Relaxed structures: SnGe9

In SnGe9, every Sn atom was replaced by Si or Pb. Each began in the structure of SnGe9, and the atoms and the lattice relaxed within its symmetry.

SiGe9 (Imm2), relaxed in PBEsol (GPAW):
{"group": "Imm2", "cell": {"a": 4.005, "b": 20.006, "c": 5.653}, "sites": [["Ge", "2a", 0, 0, 0.9913], ["Ge", "4d", 0, 0.0991, 0.25], ["Ge", "4d", 0, 0.2, 0.0019], ["Ge", "4d", 0, 0.3009, 0.2505], ["Ge", "4d", 0, 0.402, 0.0021], ["Si", "2b", 0, 0.5, 0.2499]]}

PbGe9 (Imm2), relaxed in PBEsol (GPAW):
{"group": "Imm2", "cell": {"a": 4.094, "b": 20.539, "c": 5.822}, "sites": [["Ge", "2a", 0, 0, 0.0399], ["Ge", "4d", 0, 0.104, 0.2505], ["Ge", "4d", 0, 0.1997, 0.9912], ["Ge", "4d", 0, 0.2958, 0.2488], ["Ge", "4d", 0, 0.3908, 0.9908], ["Pb", "2b", 0, 0.5, 0.2475]]}
